Relaxed structures: ThGa

A uniaxial stress strained ThGa along [001]. Positive strain is tensile. The atoms and the rest of the lattice relaxed, so that the only stress is the imposed one.

ThGa (Pnma), relaxed in r2SCAN:
{"group": "Pnma", "cell": {"a": 16.42, "b": 4.126, "c": 6.073}, "sites": [["Ga", "4c", 0.107, 0.25, 0.2438], ["Ga", "4c", 0.143, 0.75, 0.4928], ["Th", "4c", 0.0364, 0.25, 0.7498], ["Th", "4c", 0.2136, 0.75, 0.986]]}

ThGa (Pnma), -1.5% uniaxial strain along [001], relaxed in r2SCAN:
{"group": "Pnma", "cell": {"a": 16.519, "b": 4.14, "c": 5.981}, "sites": [["Ga", "4c", 0.1072, 0.25, 0.243], ["Ga", "4c", 0.1427, 0.75, 0.495], ["Th", "4c", 0.0356, 0.25, 0.7498], ["Th", "4c", 0.2145, 0.75, 0.9878]]}

ThGa (Pnma), -1.5% uniaxial strain along [001], relaxed in PBEsol:
{"group": "Pnma", "cell": {"a": 16.287, "b": 4.081, "c": 5.903}, "sites": [["Ga", "4c", 0.1072, 0.25, 0.2455], ["Ga", "4c", 0.1426, 0.75, 0.4978], ["Th", "4c", 0.0358, 0.25, 0.7533], ["Th", "4c", 0.2143, 0.75, 0.9893]]}

ThGa (Pnma), -0.75% uniaxial strain along [001], relaxed in r2SCAN:
{"group": "Pnma", "cell": {"a": 16.47, "b": 4.133, "c": 6.026}, "sites": [["Ga", "4c", 0.1071, 0.25, 0.2434], ["Ga", "4c", 0.1429, 0.75, 0.4939], ["Th", "4c", 0.036, 0.25, 0.7498], ["Th", "4c", 0.2141, 0.75, 0.9869]]}

ThGa (Pnma), -0.75% uniaxial strain along [001], relaxed in PBEsol:
{"group": "Pnma", "cell": {"a": 16.235, "b": 4.076, "c": 5.948}, "sites": [["Ga", "4c", 0.107, 0.25, 0.2451], ["Ga", "4c", 0.1429, 0.75, 0.496], ["Th", "4c", 0.0364, 0.25, 0.7527], ["Th", "4c", 0.2138, 0.75, 0.9876]]}

ThGa (Pnma), +0.75% uniaxial strain along [001], relaxed in r2SCAN:
{"group": "Pnma", "cell": {"a": 16.379, "b": 4.12, "c": 6.117}, "sites": [["Ga", "4c", 0.1069, 0.25, 0.2443], ["Ga", "4c", 0.1431, 0.75, 0.492], ["Th", "4c", 0.0367, 0.25, 0.7498], ["Th", "4c", 0.2132, 0.75, 0.9853]]}

ThGa (Pnma), +0.75% uniaxial strain along [001], relaxed in PBEsol:
{"group": "Pnma", "cell": {"a": 16.142, "b": 4.065, "c": 6.038}, "sites": [["Ga", "4c", 0.1067, 0.25, 0.2444], ["Ga", "4c", 0.1432, 0.75, 0.4927], ["Th", "4c", 0.0373, 0.25, 0.7517], ["Th", "4c", 0.2129, 0.75, 0.9847]]}

ThGa (Pnma), +1.5% uniaxial strain along [001], relaxed in r2SCAN:
{"group": "Pnma", "cell": {"a": 16.338, "b": 4.113, "c": 6.163}, "sites": [["Ga", "4c", 0.1069, 0.25, 0.2447], ["Ga", "4c", 0.1432, 0.75, 0.4912], ["Th", "4c", 0.037, 0.25, 0.7498], ["Th", "4c", 0.2129, 0.75, 0.9847]]}

ThGa (Pnma), +1.5% uniaxial strain along [001], relaxed in PBEsol:
{"group": "Pnma", "cell": {"a": 16.099, "b": 4.059, "c": 6.083}, "sites": [["Ga", "4c", 0.1066, 0.25, 0.2441], ["Ga", "4c", 0.1433, 0.75, 0.4912], ["Th", "4c", 0.0377, 0.25, 0.7513], ["Th", "4c", 0.2125, 0.75, 0.9834]]}

ThGa (Pnma), +1.5% uniaxial strain along [001], other dimensions held, relaxed in r2SCAN:
{"group": "Pnma", "cell": {"a": 16.424, "b": 4.126, "c": 6.163}, "sites": [["Ga", "4c", 0.1069, 0.25, 0.2439], ["Ga", "4c", 0.1432, 0.75, 0.4914], ["Th", "4c", 0.0368, 0.25, 0.749], ["Th", "4c", 0.2132, 0.75, 0.9849]]}

ThGa (Pnma), +1.5% uniaxial strain along [001], other dimensions held, relaxed in PBEsol:
{"group": "Pnma", "cell": {"a": 16.188, "b": 4.071, "c": 6.083}, "sites": [["Ga", "4c", 0.1067, 0.25, 0.2439], ["Ga", "4c", 0.1433, 0.75, 0.492], ["Th", "4c", 0.0374, 0.25, 0.7509], ["Th", "4c", 0.2128, 0.75, 0.984]]}
